Relaxed structures: CaHgOS

Biaxial strain was applied to CaHgOS in the (0001) plane. Positive strain is tensile. Indices refer to the conventional cell of the ordered crystal (P63mc). The atoms and the rest of the lattice relaxed, so that the only stress is the imposed one.

CaHgOS (P63mc), relaxed in PBEsol (our DFT code):
{"group": "P6_3mc", "cell": {"a": 3.833, "c": 12.196}, "sites": [["Ca", "2b", "1/3", "2/3", 0.7332], ["Hg", "2a", 0, 0, 0.0031], ["O", "2a", 0, 0, 0.1793], ["S", "2b", "1/3", "2/3", 0.3967]]}

CaHgOS (P63mc), relaxed in LDA (CP2K):
{"group": "P6_3mc", "cell": {"a": 3.804, "c": 12.098}, "sites": [["Ca", "2b", "1/3", "2/3", 0.7332], ["Hg", "2a", 0, 0, 0.0032], ["O", "2a", 0, 0, 0.1799], ["S", "2b", "1/3", "2/3", 0.396]]}

CaHgOS (P63mc), -1.6% biaxial strain in the (0001) plane, relaxed in r2SCAN (our DFT code):
{"group": "P6_3mc", "cell": {"a": 3.79, "c": 12.548}, "sites": [["Ca", "2b", "1/3", "2/3", 0.7352], ["Hg", "2a", 0, 0, 0.0056], ["O", "2a", 0, 0, 0.1766], ["S", "2b", "1/3", "2/3", 0.3949]]}

CaHgOS (P63mc), -1.6% biaxial strain in the (0001) plane, relaxed in PBEsol (our DFT code):
{"group": "P6_3mc", "cell": {"a": 3.772, "c": 12.383}, "sites": [["Ca", "2b", "1/3", "2/3", 0.7344], ["Hg", "2a", 0, 0, 0.0047], ["O", "2a", 0, 0, 0.1777], ["S", "2b", "1/3", "2/3", 0.3955]]}

CaHgOS (P63mc), -1.6% biaxial strain in the (0001) plane, relaxed in LDA (CP2K):
{"group": "P6_3mc", "cell": {"a": 3.743, "c": 12.29}, "sites": [["Ca", "2b", "1/3", "2/3", 0.7346], ["Hg", "2a", 0, 0, 0.0047], ["O", "2a", 0, 0, 0.1782], ["S", "2b", "1/3", "2/3", 0.3948]]}

CaHgOS (P63mc), -0.8% biaxial strain in the (0001) plane, relaxed in r2SCAN (our DFT code):
{"group": "P6_3mc", "cell": {"a": 3.821, "c": 12.457}, "sites": [["Ca", "2b", "1/3", "2/3", 0.7347], ["Hg", "2a", 0, 0, 0.0049], ["O", "2a", 0, 0, 0.1773], ["S", "2b", "1/3", "2/3", 0.3955]]}

CaHgOS (P63mc), -0.8% biaxial strain in the (0001) plane, relaxed in PBEsol (our DFT code):
{"group": "P6_3mc", "cell": {"a": 3.803, "c": 12.289}, "sites": [["Ca", "2b", "1/3", "2/3", 0.7338], ["Hg", "2a", 0, 0, 0.0039], ["O", "2a", 0, 0, 0.1785], ["S", "2b", "1/3", "2/3", 0.3961]]}

CaHgOS (P63mc), -0.8% biaxial strain in the (0001) plane, relaxed in LDA (CP2K):
{"group": "P6_3mc", "cell": {"a": 3.774, "c": 12.195}, "sites": [["Ca", "2b", "1/3", "2/3", 0.7339], ["Hg", "2a", 0, 0, 0.004], ["O", "2a", 0, 0, 0.1791], ["S", "2b", "1/3", "2/3", 0.3953]]}

CaHgOS (P63mc), +0.8% biaxial strain in the (0001) plane, relaxed in r2SCAN (our DFT code):
{"group": "P6_3mc", "cell": {"a": 3.882, "c": 12.277}, "sites": [["Ca", "2b", "1/3", "2/3", 0.7335], ["Hg", "2a", 0, 0, 0.0033], ["O", "2a", 0, 0, 0.1788], ["S", "2b", "1/3", "2/3", 0.3967]]}

CaHgOS (P63mc), +0.8% biaxial strain in the (0001) plane, relaxed in PBEsol (our DFT code):
{"group": "P6_3mc", "cell": {"a": 3.864, "c": 12.099}, "sites": [["Ca", "2b", "1/3", "2/3", 0.7324], ["Hg", "2a", 0, 0, 0.0022], ["O", "2a", 0, 0, 0.1802], ["S", "2b", "1/3", "2/3", 0.3975]]}

CaHgOS (P63mc), +0.8% biaxial strain in the (0001) plane, relaxed in LDA (CP2K):
{"group": "P6_3mc", "cell": {"a": 3.834, "c": 12.003}, "sites": [["Ca", "2b", "1/3", "2/3", 0.7325], ["Hg", "2a", 0, 0, 0.0024], ["O", "2a", 0, 0, 0.1808], ["S", "2b", "1/3", "2/3", 0.3966]]}

CaHgOS (P63mc), +1.6% biaxial strain in the (0001) plane, relaxed in r2SCAN (our DFT code):
{"group": "P6_3mc", "cell": {"a": 3.913, "c": 12.186}, "sites": [["Ca", "2b", "1/3", "2/3", 0.7328], ["Hg", "2a", 0, 0, 0.0025], ["O", "2a", 0, 0, 0.1796], ["S", "2b", "1/3", "2/3", 0.3973]]}

CaHgOS (P63mc), +1.6% biaxial strain in the (0001) plane, relaxed in PBEsol (our DFT code):
{"group": "P6_3mc", "cell": {"a": 3.895, "c": 12.003}, "sites": [["Ca", "2b", "1/3", "2/3", 0.7317], ["Hg", "2a", 0, 0, 0.0013], ["O", "2a", 0, 0, 0.181], ["S", "2b", "1/3", "2/3", 0.3982]]}

CaHgOS (P63mc), +1.6% biaxial strain in the (0001) plane, relaxed in LDA (CP2K):
{"group": "P6_3mc", "cell": {"a": 3.865, "c": 11.907}, "sites": [["Ca", "2b", "1/3", "2/3", 0.7318], ["Hg", "2a", 0, 0, 0.0015], ["O", "2a", 0, 0, 0.1817], ["S", "2b", "1/3", "2/3", 0.3973]]}

CaHgOS (P63mc), +1.6% biaxial strain in the (0001) plane, other dimensions held, relaxed in r2SCAN (our DFT code):
{"group": "P6_3mc", "cell": {"a": 3.913, "c": 12.367}, "sites": [["Ca", "2b", "1/3", "2/3", 0.7328], ["Hg", "2a", 0, 0, 0.0033], ["O", "2a", 0, 0, 0.1784], ["S", "2b", "1/3", "2/3", 0.3978]]}

CaHgOS (P63mc), +1.6% biaxial strain in the (0001) plane, other dimensions held, relaxed in PBEsol (our DFT code):
{"group": "P6_3mc", "cell": {"a": 3.895, "c": 12.194}, "sites": [["Ca", "2b", "1/3", "2/3", 0.7317], ["Hg", "2a", 0, 0, 0.0021], ["O", "2a", 0, 0, 0.1797], ["S", "2b", "1/3", "2/3", 0.3988]]}

CaHgOS (P63mc), +1.6% biaxial strain in the (0001) plane, other dimensions held, relaxed in LDA (CP2K):
{"group": "P6_3mc", "cell": {"a": 3.865, "c": 12.101}, "sites": [["Ca", "2b", "1/3", "2/3", 0.7319], ["Hg", "2a", 0, 0, 0.0023], ["O", "2a", 0, 0, 0.1803], ["S", "2b", "1/3", "2/3", 0.3979]]}
